Relaxed structures: Si2C3

Films of Si2C3 with (001) faces were cut to different thicknesses. Each has the bulk's composition, and bare surfaces. The in-plane lattice was held at the bulk's, and all atoms relaxed.

Si2C3 (C2/m), relaxed in PBEsol (VASP):
{"group": "C2/m", "cell": {"a": 15.555, "b": 3.001, "c": 4.396, "beta": 106.4}, "sites": [["C", "4i", 0.0491, 0.5, 0.6358], ["C", "4i", 0.1528, 0.5, 0.5797], ["C", "4i", 0.2395, 0.5, 0.8805], ["Si", "4i", 0.054, 0, 0.8826], ["Si", "4i", 0.166, 0, 0.3274]]}

The (001) surface of Si2C3 (C2/m), 4.2 Å film, relaxed in PBEsol (VASP):
10
Lattice="7.9209 0 0 -0.5687 2.9471 0 0 0 16.2276" pbc="T T F"
Si 6.857 2.852 6.279
C 3.853 0.744 7.041
Si 2.029 0.392 7.248
C 6.548 1.263 7.48
C 5.014 0.968 7.767
C 1.119 1.744 8.46
C 7.507 1.449 8.748
Si 4.105 2.32 8.979
C 2.28 1.968 9.187
Si 6.629 2.808 9.949

The (001) surface of Si2C3 (C2/m), 8.4 Å film, relaxed in PBEsol (VASP):
20
Lattice="7.9209 0 0 -0.5687 2.9471 0 0 0 20.4452" pbc="T T F"
Si 7.286 2.934 5.961
Si 2.074 0.4 7.271
C 7.046 1.36 7.33
C 5.709 1.102 7.38
C 4.449 0.858 7.811
C 1.408 1.8 8.506
C -0.108 1.508 8.646
Si 3.905 2.282 8.9
C 2.287 1.97 9.741
Si 7.108 2.9 9.708
C 2.629 0.507 10.704
Si 5.16 2.524 10.737
Si 1.01 0.195 11.545
C 5.023 0.969 11.799
C 3.507 0.677 11.939
C 0.467 1.618 12.634
C 5.79 1.117 13.115
C 7.127 1.375 13.065
Si 2.841 2.077 13.174
Si 4.982 2.49 14.484

The (001) surface of Si2C3 (C2/m), 12.7 Å film, relaxed in PBEsol (VASP):
30
Lattice="7.9209 0 0 -0.5687 2.9471 0 0 0 24.6627" pbc="T T F"
Si 7.317 2.94 5.95
Si 2.119 0.409 7.299
C 7.045 1.359 7.313
C 5.706 1.101 7.402
C 4.433 0.855 7.822
C 1.442 1.807 8.52
C -0.086 1.512 8.618
Si 3.88 2.277 8.916
Si 7.142 2.906 9.651
C 2.276 1.968 9.806
Si 5.209 2.534 10.677
C 2.606 0.503 10.797
Si 0.879 0.17 11.59
C 5.246 1.012 11.745
C 3.616 0.698 12.008
C 0.081 1.544 12.655
C 6.372 1.229 12.918
Si 2.817 2.072 13.073
C 1.091 1.739 13.866
Si 5.84 2.655 13.986
C 1.42 0.274 14.857
Si 3.907 2.282 15.012
Si 7.169 2.912 15.747
C 3.782 0.73 16.044
C 2.255 0.435 16.143
C 7.185 1.386 16.841
C 4.573 0.882 17.349
C 5.912 1.141 17.261
Si 1.577 1.833 17.364
Si 3.732 2.249 18.713

The (001) surface of Si2C3 (C2/m), 16.9 Å film, relaxed in PBEsol (VASP):
40
Lattice="7.9209 0 0 -0.5687 2.9471 0 0 0 28.8803" pbc="T T F"
Si 7.297 2.936 5.949
Si 2.108 0.407 7.281
C 7.054 1.361 7.322
C 5.712 1.102 7.396
C 4.439 0.857 7.811
C 1.436 1.806 8.52
C -0.081 1.513 8.624
Si 3.88 2.277 8.897
Si 7.141 2.906 9.667
C 2.281 1.968 9.798
Si 5.197 2.531 10.664
C 2.609 0.503 10.786
Si 0.898 0.173 11.601
C 5.244 1.012 11.729
C 3.603 0.695 12.008
C 0.111 1.55 12.669
C 6.391 1.233 12.885
Si 2.796 2.068 13.074
C 1.082 1.737 13.93
Si 5.875 2.662 13.929
C 1.397 0.27 14.95
Si 3.955 2.292 14.951
Si 7.034 2.886 15.807
C 4.008 0.773 15.995
C 2.367 0.457 16.212
C 6.796 1.311 16.873
C 5.155 0.995 17.151
Si 1.58 1.833 17.279
C -0.131 1.503 18.095
Si 4.633 2.422 18.216
C 0.198 0.038 19.083
Si 2.689 2.047 19.214
Si 5.951 2.677 19.984
C 2.559 0.494 20.257
C 1.042 0.201 20.361
C 5.96 1.15 21.07
C 4.687 0.904 21.484
C 3.345 0.645 21.559
Si 0.371 1.6 21.599
Si 2.533 2.017 22.931
